VRuCuZn (F-43m)

VRuCuZn was derived from VRuRhZn (F-43m) by replacing Rh by Cu.

How was it computed?
r2SCAN: meta-GGA DFT (our DFT code), gave the structure
HSE06: hybrid DFT (our DFT code), relaxed for itself
PBEsol: plane-wave DFT (our DFT code), relaxed for itself

Computing times, on virtual CPUs of a shared AMD EPYC server
Method | k-points | One run
r2SCAN (our DFT code) | 11×11×11 | 62 s on 1 CPU
r2SCAN (VASP) | 11×11×11 | not given
PBEsol (our DFT code) | 11×11×11 | 32 s on 1 CPU
HSEsol (our DFT code) | 9×9×9 | 46 s on 6 CPUs
HSE06 (our DFT code) | 9×9×9 | 37 s on 8 CPUs
PBEsol+DMFT (w2dynamics) | 18×18×18 | not given
One run is the wall time to compute the 4-atom cell from scratch, at fixed geometry with those k-points, plus any analysis of its bands, orbitals and charges, which differs between methods. DMFT's k-points and times are for primitive cells, which can have fewer atoms, and one run covers its bands and all the iterations of its loop.

A machine-learned potential finds that this structure, once disturbed, distorts and gains at least 45 meV per atom. r2SCAN tends to overstate a metal's moments. The Fermi velocity is from interpolated bands, which at times puts it 10 to 20% too low. HSE06 tends to make a metal's bands too wide and its moments too large, so a GGA is often nearer to measurement. The density of states is a broadened average over interpolated bands, and can be 20% or more from the value at the Fermi level itself. The spins were started parallel, and another order may lie lower.

Where are the atoms?
The crystal is cubic (F-43m). Its primitive cell in fractional coordinates:
a, b, c = 4.193, 4.193, 4.193 Å; α, β, γ = 60°, 60°, 60°
V 0 0 0
Zn 0.5 0.5 0.5
Ru 0.75 0.75 0.75
Cu 0.25 0.25 0.25

What is known of its stability?
At 0 K, PBEsol finds it unstable against strain, though HSE06 finds no imaginary vibration at the zone centre.

What does the calculation predict?
Formation energy (eV/atom): r2SCAN gives −0.075, PBEsol gives −0.009
Spin moment per atom (μB): r2SCAN gives 0.28, HSE06 gives 0.47, PBEsol gives 0.13
Volume per atom (Å³): r2SCAN gives 13.03, PBEsol gives 12.78
Density of states at E_F (states/eV per atom): r2SCAN gives 0.76, HSE06 gives 0.30, PBEsol gives 1.04
Highest phonon at Γ (cm⁻¹): PBEsol gives 225
Mean Fermi velocity (10⁵ m/s): r2SCAN gives 3.3, PBEsol gives 2.7

It has no band gap in r2SCAN, and the states at the Fermi level are mainly V d and Ru d. It has none in HSEsol or HSE06 either. r2SCAN in our DFT code has no result, as its electronic state failed the program's own checks. Dynamical mean-field theory (PBEsol+DMFT in w2dynamics; U = 4.7 eV and J = 0.62 eV on Ru d; U = 4.9 eV and J = 0.64 eV on V d) describes the paramagnet at 600 K. Such results depend on U and J. The paramagnet is a Fermi liquid. It has a mass enhancement of 1.5 and no large unscreened d moment.